Relaxed structures: SrPtPdO6

Films of SrPtPdO6 with (11-20) faces were cut to different thicknesses. Each has the bulk's composition, and bare surfaces. The in-plane lattice was held at the bulk's, and all atoms relaxed.

SrPtPdO6 (P312), relaxed in r2SCAN:
{"group": "P312", "cell": {"a": 5.207, "c": 5.348}, "sites": [["O", "6l", 0.3743, 0.0028, 0.7018], ["Pd", "1d", "1/3", "2/3", 0.5], ["Pt", "1f", "2/3", "1/3", 0.5], ["Sr", "1a", 0, 0, 0]]}

SrPtPdO6 (P312), relaxed in PBEsol:
{"group": "P312", "cell": {"a": 5.203, "c": 5.292}, "sites": [["O", "6l", 0.3735, 0.0024, 0.7029], ["Pd", "1d", "1/3", "2/3", 0.5], ["Pt", "1f", "2/3", "1/3", 0.5], ["Sr", "1a", 0, 0, 0]]}

SrPtPdO6 (P312), relaxed in r2SCAN+rVV10:
{"group": "P312", "cell": {"a": 5.195, "c": 5.296}, "sites": [["O", "6l", 0.3742, 0.0027, 0.7038], ["Pd", "1d", "1/3", "2/3", 0.5], ["Pt", "1f", "2/3", "1/3", 0.5], ["Sr", "1a", 0, 0, 0]]}

The (11-20) surface of SrPtPdO6 (P312), 5.2 Å film, relaxed in r2SCAN:
18
Lattice="5.3485 0 0 0 9.0189 0 0 0 17.5571" pbc="T T F"
O 4.31 6.665 6.433
O 3.805 2.935 7.019
O 4.369 0.203 7.37
Pd 2.881 1.446 7.528
O 1.907 8.638 7.535
Pt 3.377 7.532 7.707
Sr 5.044 4.718 7.922
O 2.464 5.763 8.079
O 1.261 2.684 8.163
O 4.088 7.193 9.394
O 2.884 1.254 9.478
Sr 0.305 0.209 9.635
Pt 1.972 3.023 9.85
O 3.442 4.129 10.022
Pd 2.467 5.955 10.029
O 0.979 4.713 10.187
O 1.543 7.445 10.538
O 1.039 2.155 11.124

The (11-20) surface of SrPtPdO6 (P312), 5.2 Å film, relaxed in PBEsol:
18
Lattice="5.2914 0 0 0 9.0114 0 0 0 17.5571" pbc="T T F"
O 4.487 6.699 6.496
O 3.77 2.876 6.889
O 4.41 0.24 7.484
Pd 2.882 1.456 7.592
O 1.979 8.657 7.581
Pt 3.452 7.536 7.724
Sr 4.962 4.657 7.81
O 2.576 5.742 8.004
O 1.288 2.69 8.076
O 4.004 7.196 9.482
O 2.715 1.236 9.553
Sr 0.329 0.151 9.747
Pt 1.84 3.03 9.833
O 3.313 4.151 9.976
Pd 2.409 5.961 9.965
O 0.882 4.745 10.073
O 1.522 7.381 10.668
O 0.804 2.193 11.061

The (11-20) surface of SrPtPdO6 (P312), 5.2 Å film, relaxed in r2SCAN+rVV10:
18
Lattice="5.2965 0 0 0 8.998 0 0 0 17.5571" pbc="T T F"
O 4.255 6.645 6.42
O 3.759 2.941 7.048
O 4.32 0.202 7.348
Pd 2.835 1.441 7.528
O 1.859 8.617 7.53
Pt 3.33 7.513 7.698
Sr 5.012 4.725 7.935
O 2.422 5.743 8.082
O 1.223 2.664 8.185
O 4.074 7.163 9.373
O 2.875 1.244 9.475
Sr 0.285 0.226 9.622
Pt 1.966 3.014 9.859
O 3.438 4.118 10.027
Pd 2.462 5.94 10.029
O 0.977 4.701 10.209
O 1.538 7.44 10.51
O 1.041 2.146 11.137

The (11-20) surface of SrPtPdO6 (P312), 7.8 Å film, relaxed in r2SCAN:
27
Lattice="5.3485 0 0 0 9.0189 0 0 0 20.1585" pbc="T T F"
O 3.828 2.81 6.537
O 3.924 6.329 6.514
O 3.732 0.025 6.638
Pd 2.853 1.565 7.459
Pt 2.965 7.524 7.504
Sr 5.316 4.502 7.571
O 1.817 8.967 8.124
O 1.8 6.121 8.284
O 1.672 2.856 8.361
O 3.782 1.639 9.174
O 3.826 7.309 9.201
O 3.802 4.481 9.441
Sr 0 0.035 10.079
Pt 2.674 3.001 10.079
Pd 2.674 5.954 10.079
O 1.546 4.481 10.718
O 1.566 1.639 10.985
O 1.523 7.309 10.958
O 3.677 2.856 11.797
O 3.549 6.121 11.875
O 3.531 8.967 12.034
Sr 0.033 4.502 12.588
Pd 2.496 1.565 12.699
Pt 2.384 7.524 12.654
O 1.616 0.025 13.521
O 1.521 2.81 13.622
O 1.425 6.329 13.645

The (11-20) surface of SrPtPdO6 (P312), 7.8 Å film, relaxed in PBEsol:
27
Lattice="5.2914 0 0 0 9.0114 0 0 0 20.1585" pbc="T T F"
O 3.791 2.812 6.515
O 3.913 6.327 6.509
O 3.65 0.022 6.588
Pd 2.824 1.565 7.442
Pt 2.947 7.523 7.497
Sr 5.248 4.497 7.566
O 1.804 8.973 8.121
O 1.666 2.87 8.343
O 1.792 6.116 8.277
O 3.744 1.638 9.194
O 3.792 7.288 9.213
O 3.768 4.466 9.45
Sr 0 0.023 10.079
Pt 2.646 2.985 10.079
Pd 2.646 5.948 10.079
O 1.523 4.466 10.709
O 1.5 7.288 10.945
O 1.547 1.638 10.964
O 3.625 2.87 11.816
O 3.499 6.116 11.882
O 3.488 8.973 12.037
Sr 0.043 4.497 12.593
Pd 2.467 1.565 12.717
Pt 2.345 7.523 12.662
O 1.642 0.022 13.571
O 1.5 2.812 13.644
O 1.379 6.327 13.649

The (11-20) surface of SrPtPdO6 (P312), 7.8 Å film, relaxed in r2SCAN+rVV10:
27
Lattice="5.2965 0 0 0 8.998 0 0 0 20.1585" pbc="T T F"
O 3.747 2.821 6.532
O 3.878 6.316 6.502
O 3.692 0.031 6.639
Pd 2.8 1.561 7.463
Pt 2.93 7.506 7.507
Sr 5.26 4.493 7.552
O 1.782 8.943 8.138
O 1.77 6.103 8.29
O 1.62 2.841 8.381
O 3.746 1.635 9.163
O 3.797 7.286 9.198
O 3.769 4.468 9.431
Sr 0 0.037 10.079
Pt 2.648 2.992 10.079
Pd 2.648 5.937 10.079
O 1.527 4.468 10.728
O 1.55 1.635 10.995
O 1.499 7.286 10.961
O 3.676 2.841 11.777
O 3.527 6.103 11.869
O 3.514 8.943 12.021
Sr 0.036 4.493 12.606
Pd 2.496 1.561 12.696
Pt 2.366 7.506 12.651
O 1.605 0.031 13.52
O 1.55 2.821 13.627
O 1.418 6.316 13.656

The (11-20) surface of SrPtPdO6 (P312), 10.4 Å film, relaxed in r2SCAN:
36
Lattice="5.3485 0 0 0 9.0189 0 0 0 22.76" pbc="T T F"
O 4.014 2.752 6.414
O 3.821 6.269 6.714
O 3.855 8.97 6.721
Pd 2.986 1.571 7.371
Sr 0.002 4.458 7.629
Pt 2.961 7.549 7.675
O 1.87 0.051 8.117
O 1.851 2.92 8.263
O 1.691 6.232 8.464
O 4.053 1.795 8.989
O 3.656 7.44 9.434
O 3.846 4.611 9.497
Pt 2.828 3.004 9.977
Sr 0.096 0.023 10.139
Pd 2.593 5.956 10.228
O 1.599 4.344 10.732
O 1.852 1.506 10.771
O 1.403 7.21 11.183
O 3.946 2.7 11.577
O 3.496 6.015 11.989
O 3.75 8.854 12.028
Pd 2.755 1.446 12.532
Sr 5.253 4.533 12.621
Pt 2.521 7.513 12.783
O 1.502 0.101 13.263
O 1.693 2.931 13.326
O 1.296 6.305 13.771
O 3.657 1.722 14.296
O 3.498 7.429 14.497
O 3.478 4.56 14.643
Pt 2.388 3.039 15.085
Sr 5.346 8.968 15.131
Pd 2.362 6.081 15.389
O 1.528 1.76 16.046
O 1.494 4.46 16.039
O 1.334 7.261 16.346

The (11-20) surface of SrPtPdO6 (P312), 10.4 Å film, relaxed in PBEsol:
36
Lattice="5.2914 0 0 0 9.0114 0 0 0 22.76" pbc="T T F"
O 3.898 2.771 6.418
O 3.703 8.975 6.626
O 3.84 6.277 6.669
Pd 2.899 1.567 7.377
Sr 5.266 4.446 7.604
Pt 2.928 7.537 7.615
O 1.836 0.042 8.131
O 1.795 2.917 8.289
O 1.701 6.203 8.418
O 3.977 1.786 9.02
O 3.646 7.408 9.385
O 3.814 4.582 9.487
Pt 2.784 2.992 10.004
Sr 0.084 0.02 10.136
Pd 2.585 5.959 10.192
O 1.587 4.359 10.737
O 1.792 1.526 10.82
O 1.408 7.228 11.137
O 3.883 2.722 11.623
O 3.499 6.031 11.94
O 3.704 8.865 12.023
Pd 2.707 1.453 12.567
Sr 5.207 4.526 12.624
Pt 2.507 7.498 12.756
O 1.477 0.076 13.272
O 1.646 2.902 13.375
O 1.314 6.292 13.739
O 3.591 1.697 14.342
O 3.497 7.423 14.471
O 3.455 4.548 14.629
Pt 2.364 3.032 15.145
Sr 0.025 8.952 15.156
Pd 2.392 6.073 15.383
O 1.452 1.771 16.091
O 1.589 4.47 16.134
O 1.394 7.277 16.342
